Computed properties of PbGe4Se3Te2 (I4mm)

PbGe4Se3Te2 was derived from SnGe4Se3Te2 (I4mm; itself made from GeSe by substitution) by replacing Sn by Pb.

r2SCAN: meta-GGA DFT (VASP), gave the structure
PBEsol: plane-wave DFT (VASP), relaxed for itself
MACE-MPA-0: machine-learned potential, relaxed for itself

Computing times, on virtual CPUs of a shared Intel Xeon server
Method | k-points | One run
r2SCAN (VASP) | 8×8×8 | 3.1 min on 16 CPUs
PBEsol (VASP) | 8×8×8 | 1.8 min on 6 CPUs
LAK (VASP) | 8×8×8 | 12 min on 4 CPUs
MACE-MPA-0 | n/a | under 1 s on 1 CPU
One run is the wall time to compute the 10-atom cell from scratch, at fixed geometry with those k-points, plus any analysis of its bands, orbitals and charges, which differs between methods.

A machine-learned potential finds that this structure, once disturbed, distorts and gains at least 17 meV per atom. Spin-orbit coupling is left out of the properties listed below, though the crystal holds Pb and Te.

Property | Method and value
Band gap (eV) | r2SCAN gives 0.25, PBEsol gives 0.09
Formation energy (eV/atom) | r2SCAN gives −0.171, PBEsol gives −0.202, MACE-MPA-0 gives −0.212
Volume per atom (Å³) | r2SCAN gives 26.57, PBEsol gives 25.48, MACE-MPA-0 gives 27.02

The r2SCAN gap is so narrow that the bands may be crossed or inverted.

At 0 K, MACE-MPA-0 finds it unstable, with imaginary vibration at the zone centre (down to 85i cm⁻¹).

The crystal is tetragonal (I4mm). Its primitive cell in JSON:
{"lattice_angstrom": [[-2.9459, 0.0, 2.9459], [2.9459, 0.0, 2.9459], [-2.9459, 15.3075, 0.0]], "species": ["Ge", "Ge", "Ge", "Ge", "Se", "Se", "Se", "Pb", "Te", "Te"], "fractional": [[0.9995, 0.0005, 0.001], [0.7848, 0.2152, 0.4304], [0.1957, 0.8043, 0.6086], [0.5919, 0.4081, 0.8162], [0.9166, 0.0834, 0.1667], [0.702, 0.298, 0.596], [0.5082, 0.4918, 0.9837], [0.3988, 0.6012, 0.2025], [0.2978, 0.7022, 0.4044], [0.1047, 0.8953, 0.7906]]}